Relaxed structures: SnReS3Se

In SnReS3Se, one Sn atom in 4 was replaced by Al, Ta or W. All runs used one cell of 24 atoms, in which the atoms and the lattice relaxed.

Al substituting for Sn in SnReS3Se (P3m1), 1 in 4, relaxed in PBE+D3(BJ) (VASP):
{"group": "P3m1", "cell": {"a": 6.819, "c": 11.823}, "sites": [["Al", "1a", 0, 0, 0.7298], ["Re", "1c", "2/3", "1/3", 0.2528], ["Re", "3d", 0.1691, 0.3381, 0.2535], ["S", "1a", 0, 0, 0.1355], ["S", "1a", 0, 0, 0.3718], ["S", "1c", "2/3", "1/3", 0.6082], ["S", "3d", 0.161, 0.322, 0.6085], ["S", "3d", 0.5002, 0.0003, 0.1332], ["S", "3d", 0.5007, 0.0014, 0.373], ["Se", "1c", "2/3", "1/3", 0.9007], ["Se", "3d", 0.155, 0.31, 0.8895], ["Sn", "3d", 0.0017, 0.5009, 0.7428]]}

Ta substituting for Sn in SnReS3Se (P3m1), 1 in 4, relaxed in PBE+D3(BJ) (VASP):
{"group": "P3m1", "cell": {"a": 6.838, "c": 12.013}, "sites": [["Re", "1c", "2/3", "1/3", 0.253], ["Re", "3d", 0.1694, 0.3389, 0.2539], ["S", "1a", 0, 0, 0.1383], ["S", "1a", 0, 0, 0.3695], ["S", "1c", "2/3", "1/3", 0.6136], ["S", "3d", 0.1616, 0.3232, 0.6029], ["S", "3d", 0.5001, 0.0003, 0.1358], ["S", "3d", 0.501, 0.002, 0.371], ["Se", "1c", "2/3", "1/3", 0.9116], ["Se", "3d", 0.1467, 0.2934, 0.8861], ["Sn", "3d", 0.5004, 0.0008, 0.7486], ["Ta", "1a", 0, 0, 0.7191]]}

W substituting for Sn in SnReS3Se (P3m1), 1 in 4, relaxed in PBE+D3(BJ) (VASP):
{"group": "P3m1", "cell": {"a": 6.852, "c": 11.797}, "sites": [["Re", "1c", "2/3", "1/3", 0.2532], ["Re", "3d", 0.1695, 0.3391, 0.2528], ["S", "1a", 0, 0, 0.1351], ["S", "1a", 0, 0, 0.3701], ["S", "1c", "2/3", "1/3", 0.5998], ["S", "3d", 0.1501, 0.3001, 0.6106], ["S", "3d", 0.5004, 0.0008, 0.3725], ["S", "3d", 0.5008, 0.0015, 0.1335], ["Se", "1c", "2/3", "1/3", 0.8941], ["Se", "3d", 0.1543, 0.3086, 0.8921], ["Sn", "3d", 0.0018, 0.5009, 0.7382], ["W", "1a", 0, 0, 0.7487]]}
